Crystal record: HgSbTeI (Cm)

The starting structure is a calculated one from the Alexandria database (agm005211730).

Method
Structure relaxed by HSE06 in our DFT code. Also run on that structure: revTPSS (VASP). Relaxed separately: r2SCAN (our DFT code) and the machine-learned potential PET-OMat-S.

Computing times, on virtual CPUs of a shared AMD EPYC server
Method | k-points | One run
HSE06 (our DFT code) | 7×7×5 | 64 s on 4 CPUs
HSE06 (VASP) | 4×4×3 | not given
r2SCAN (our DFT code) | 7×7×5 | 76 s on 1 CPU
revTPSS (VASP) | 7×7×5 | not given
TASK (VASP) | 7×7×5 | not given
HISS (our DFT code) | 4×4×3 | 70 s on 1 CPU
PET-OMat-S | n/a | under 1 s on 1 CPU
One run is the wall time to compute the 4-atom cell from scratch, at fixed geometry with those k-points, plus any analysis of its bands, orbitals and charges, which differs between methods. Semilocal runs correct the energies, forces and stresses of HSE06 (VASP) for a coarse k-mesh, and a single run's time leaves them out.

Spin-orbit coupling is left out of the properties listed below, though the crystal holds Hg, I, Sb and Te. The formation energy's elemental references include the I2 molecule.

Structure
The crystal is monoclinic (Cm). Its primitive cell in extended XYZ format, in Å:
4
Lattice="-6.1001 -2.1418 -0.0707 -6.1001 2.1418 -0.0707 0.663 0 -5.6586" pbc="T T T"
Sb -9.707 0 -1.245
Te -2.001 0 -5.068
I -5.383 0 -3.043
Hg -11.52 0 -5.782

Hg has 2 I at 3.42, 1 Sb at 2.72 and 1 Te at 2.74 Å.

Properties
Property | Method and value
Band gap (eV) | HSE06 gives 1.39, r2SCAN gives 1.01, revTPSS gives 0.89
Formation energy (eV/atom) | HSE06 gives −0.275, r2SCAN gives −0.289, PET-OMat-S gives −0.243
Volume per atom (Å³) | HSE06 gives 37.02, r2SCAN gives 36.65, PET-OMat-S gives 38.64
Bulk modulus (GPa) | PET-OMat-S gives 14
Harmonic-mean electron mass (m_e) | r2SCAN gives 0.257
Harmonic-mean hole mass (m_e) | r2SCAN gives 0.40, revTPSS gives 0.39
Shear modulus (GPa) | PET-OMat-S gives 8
Debye temperature from elasticity (K) | PET-OMat-S gives 111

In HSE06 the gap is indirect.

Stability
At 0 K, PBEsol in our DFT code finds no imaginary vibration at the zone centre.